Relaxed structures: MoIr3Al2

Films of MoIr3Al2 were cut with (110) or (101) faces. Each has the bulk's composition, and bare surfaces. Indices refer to the conventional cell of the ordered crystal (P4/mmm). On the tetragonal axes of the simpler crystal in which Al and Mo aren't told apart, (110) is of the type {110} and (101) is of the type {301}. The in-plane lattice was held at the bulk's, and all atoms relaxed.

The (110) surface of MoIr3Al2 (P4/mmm), 12.2 Å film, relaxed in r2SCAN:
36
Lattice="10.0275 0 0 0 4.0708 0 0 0 23.1329" pbc="T T F"
Al 3.404 2.035 6.262
Al 6.624 2.035 6.262
Ir 5.014 0 6.424
Ir 1.888 0 6.619
Ir 8.139 0 6.619
Mo 0 2.035 6.745
Al 3.486 0 8.449
Al 6.542 0 8.449
Mo 0 0 8.469
Ir 5.014 2.035 8.484
Ir 1.885 2.035 8.553
Ir 8.142 2.035 8.553
Ir 5.014 0 10.534
Al 3.463 2.035 10.547
Al 6.565 2.035 10.547
Ir 1.891 0 10.559
Ir 8.137 0 10.559
Mo 0 2.035 10.617
Mo 0 0 12.516
Al 3.463 0 12.586
Al 6.565 0 12.586
Ir 1.891 2.035 12.574
Ir 5.014 2.035 12.599
Ir 8.137 2.035 12.574
Ir 1.885 0 14.58
Ir 5.014 0 14.649
Ir 8.142 0 14.58
Mo 0 2.035 14.664
Al 3.486 2.035 14.684
Al 6.542 2.035 14.684
Mo 0 0 16.388
Ir 1.888 2.035 16.514
Ir 8.139 2.035 16.514
Ir 5.014 2.035 16.709
Al 3.404 0 16.871
Al 6.624 0 16.871

The (110) surface of MoIr3Al2 (P4/mmm), 12.2 Å film, relaxed in PBEsol:
36
Lattice="10.0384 0 0 0 4.0532 0 0 0 23.1329" pbc="T T F"
Al 3.405 2.027 6.259
Al 6.634 2.027 6.259
Ir 5.019 0 6.444
Ir 1.871 0 6.646
Ir 8.168 0 6.646
Mo 0 2.027 6.762
Mo 0 0 8.507
Al 3.487 0 8.462
Al 6.551 0 8.462
Ir 5.019 2.027 8.492
Ir 1.864 2.027 8.569
Ir 8.174 2.027 8.569
Ir 5.019 0 10.539
Al 3.465 2.027 10.549
Al 6.574 2.027 10.549
Ir 1.87 0 10.565
Ir 8.169 0 10.565
Mo 0 2.027 10.601
Mo 0 0 12.532
Al 3.465 0 12.584
Al 6.574 0 12.584
Ir 1.87 2.027 12.568
Ir 5.019 2.027 12.594
Ir 8.169 2.027 12.568
Ir 1.864 0 14.564
Ir 5.019 0 14.641
Ir 8.174 0 14.564
Mo 0 2.027 14.626
Al 3.487 2.027 14.671
Al 6.551 2.027 14.671
Mo 0 0 16.371
Ir 1.871 2.027 16.487
Ir 8.168 2.027 16.487
Ir 5.019 2.027 16.689
Al 3.405 0 16.874
Al 6.634 0 16.874

The (110) surface of MoIr3Al2 (P4/mmm), 12.2 Å film, relaxed in r2SCAN+SOC:
36
Lattice="10.0311 0 0 0 4.0696 0 0 0 23.1329" pbc="T T F"
Al 3.415 2.035 6.259
Al 6.616 2.035 6.259
Ir 5.016 0 6.424
Ir 1.893 0 6.617
Ir 8.138 0 6.617
Mo 0 2.035 6.746
Mo 0 0 8.471
Al 3.489 0 8.453
Al 6.542 0 8.453
Ir 5.016 2.035 8.486
Ir 1.885 2.035 8.551
Ir 8.146 2.035 8.551
Ir 5.016 0 10.536
Al 3.465 2.035 10.546
Al 6.566 2.035 10.546
Ir 1.892 0 10.56
Ir 8.139 0 10.56
Mo 0 2.035 10.613
Mo 0 0 12.52
Al 3.465 0 12.587
Al 6.566 0 12.587
Ir 1.892 2.035 12.573
Ir 5.016 2.035 12.597
Ir 8.139 2.035 12.573
Ir 1.885 0 14.582
Ir 5.016 0 14.647
Ir 8.146 0 14.582
Mo 0 2.035 14.662
Al 3.489 2.035 14.68
Al 6.542 2.035 14.68
Mo 0 0 16.387
Ir 1.893 2.035 16.516
Ir 8.138 2.035 16.516
Ir 5.016 2.035 16.709
Al 3.415 0 16.874
Al 6.616 0 16.874

The (101) surface of MoIr3Al2 (P4/mmm), 13.8 Å film, relaxed in r2SCAN:
30
Lattice="10.4324 0 0 0 2.8785 0 0 0 25.915" pbc="T T F"
Al 6.402 0 6.509
Ir 1.191 1.439 6.684
Ir 4.584 1.439 7.354
Mo 9.718 0 7.706
Al 2.643 0 8.121
Ir 7.535 1.439 8.274
Al 5.541 0 9.179
Ir 0.696 1.439 9.378
Ir 3.615 1.439 10.133
Mo 8.872 0 10.224
Ir 6.65 1.439 11.039
Al 1.778 0 11.164
Al 4.742 0 11.952
Ir 10.289 1.439 12.122
Mo 8.074 0 12.958
Ir 2.857 1.439 12.958
Ir 5.858 1.439 13.793
Al 0.973 0 13.963
Al 3.937 0 14.751
Ir 9.497 1.439 14.876
Mo 7.275 0 15.691
Ir 2.099 1.439 15.782
Ir 5.019 1.439 16.537
Al 0.173 0 16.736
Ir 8.612 1.439 17.641
Al 3.071 0 17.794
Mo 6.429 0 18.209
Ir 1.13 1.439 18.561
Ir 4.523 1.439 19.231
Al 9.745 0 19.406

The (101) surface of MoIr3Al2 (P4/mmm), 13.8 Å film, relaxed in PBEsol:
30
Lattice="10.4395 0 0 0 2.866 0 0 0 25.915" pbc="T T F"
Al 6.42 0 6.524
Ir 1.164 1.433 6.697
Ir 4.593 1.433 7.372
Mo 9.71 0 7.719
Al 2.638 0 8.116
Ir 7.545 1.433 8.313
Al 5.541 0 9.199
Ir 0.672 1.433 9.389
Ir 3.602 1.433 10.135
Mo 8.877 0 10.241
Ir 6.67 1.433 11.055
Al 1.769 0 11.169
Al 4.744 0 11.951
Ir 10.279 1.433 12.123
Mo 8.079 0 12.958
Ir 2.859 1.433 12.958
Ir 5.879 1.433 13.792
Al 0.975 0 13.964
Al 3.949 0 14.746
Ir 9.488 1.433 14.86
Mo 7.281 0 15.674
Ir 2.116 1.433 15.78
Ir 5.047 1.433 16.526
Al 0.177 0 16.716
Ir 8.613 1.433 17.602
Al 3.08 0 17.799
Mo 6.448 0 18.196
Ir 1.126 1.433 18.543
Ir 4.555 1.433 19.218
Al 9.738 0 19.391

The (101) surface of MoIr3Al2 (P4/mmm), 13.8 Å film, relaxed in r2SCAN+SOC:
30
Lattice="10.4357 0 0 0 2.8777 0 0 0 25.915" pbc="T T F"
Al 6.404 0 6.51
Ir 1.189 1.439 6.681
Ir 4.584 1.439 7.353
Mo 9.72 0 7.705
Al 2.641 0 8.122
Ir 7.534 1.439 8.276
Al 5.542 0 9.18
Ir 0.693 1.439 9.38
Ir 3.616 1.439 10.132
Mo 8.874 0 10.229
Ir 6.653 1.439 11.039
Al 1.778 0 11.165
Al 4.742 0 11.95
Ir 10.294 1.439 12.124
Mo 8.076 0 12.958
Ir 2.858 1.439 12.958
Ir 5.859 1.439 13.791
Al 0.974 0 13.965
Al 3.938 0 14.751
Ir 9.499 1.439 14.876
Mo 7.278 0 15.686
Ir 2.101 1.439 15.783
Ir 5.024 1.439 16.535
Al 0.174 0 16.735
Ir 8.618 1.439 17.639
Al 3.076 0 17.793
Mo 6.432 0 18.21
Ir 1.133 1.439 18.562
Ir 4.527 1.439 19.234
Al 9.748 0 19.406
